Relaxed structures: TiVS4

In TiVS4, a fraction x of the Ti atoms was replaced by Zr. Every composition used one cell of 12 atoms with 2 of these sites, and the atoms and the lattice relaxed.

TiVS4 (P2/m), spin-polarized, relaxed in r2SCAN+D3(BJ):
{"group": "P2/m", "cell": {"a": 5.703, "b": 3.316, "c": 5.758, "beta": 90.28}, "sites": [["S", "2m", 0.2472, 0, 0.6619], ["S", "2n", 0.2511, 0.5, 0.1702], ["Ti", "1a", 0, 0, 0], ["V", "1f", 0, 0.5, 0.5]]}

ZrTiV2S8 (C2/m), spin-polarized, relaxed in rVV10:
{"group": "C2/m", "cell": {"a": 11.463, "b": 6.863, "c": 8.268, "beta": 133.85}, "sites": [["S", "4i", 0.1982, 0.5, 0.6481], ["S", "4i", 0.2082, 0, 0.6609], ["S", "8j", 0.0396, 0.26, 0.8232], ["Ti", "2b", 0, 0.5, 0], ["V", "4f", 0.25, 0.25, 0.5], ["Zr", "2a", 0, 0, 0]]}

ZrTiV2S8 (C2/m), spin-polarized, relaxed in HSE06+D3(BJ):
{"group": "C2/m", "cell": {"a": 10.944, "b": 6.9, "c": 7.93, "beta": 133.08}, "sites": [["S", "4i", 0.0457, 0.5, 0.3395], ["S", "4i", 0.0498, 0, 0.3541], ["S", "8j", 0.2182, 0.2605, 0.1771], ["Ti", "2b", 0, 0.5, 0], ["V", "4f", 0.25, 0.25, 0.5], ["Zr", "2a", 0, 0, 0]]}

ZrVS4 (P2/m), spin-polarized, relaxed in r2SCAN+D3(BJ):
{"group": "P2/m", "cell": {"a": 5.719, "b": 3.488, "c": 6.021, "beta": 90.07}, "sites": [["S", "2m", 0.2432, 0, 0.3525], ["S", "2n", 0.2566, 0.5, 0.8179], ["V", "1f", 0, 0.5, 0.5], ["Zr", "1a", 0, 0, 0]]}
